Relaxed structures: ZrOSe

In ZrOSe, every Zr atom was replaced by Ti or Hf. Each began in the structure of ZrOSe, and the atoms and the lattice relaxed within its symmetry.

ZrOSe (F-43m), unstable to distortion according to a learned potential, relaxed in PBEsol (VASP):
{"group": "F-43m", "cell": {"a": 5.928}, "sites": [["O", "4d", 0.25, 0.25, 0.75], ["Se", "4c", 0.25, 0.25, 0.25], ["Zr", "4a", 0, 0, 0]]}

TiOSe (F-43m), unstable to distortion according to a learned potential, relaxed in PBEsol (VASP):
{"group": "F-43m", "cell": {"a": 5.66}, "sites": [["O", "4d", 0.25, 0.25, 0.75], ["Se", "4c", 0.25, 0.25, 0.25], ["Ti", "4a", 0, 0, 0]]}

HfOSe (F-43m), unstable to distortion according to a learned potential, relaxed in PBEsol (VASP):
{"group": "F-43m", "cell": {"a": 5.885}, "sites": [["Hf", "4a", 0, 0, 0], ["O", "4d", 0.25, 0.25, 0.75], ["Se", "4c", 0.25, 0.25, 0.25]]}

TiOSe (F-43m), held on the lattice of ZrOSe, relaxed in PBEsol (VASP):
{"group": "F-43m", "cell": {"a": 5.928}, "sites": [["O", "4d", 0.25, 0.25, 0.75], ["Se", "4c", 0.25, 0.25, 0.25], ["Ti", "4a", 0, 0, 0]]}
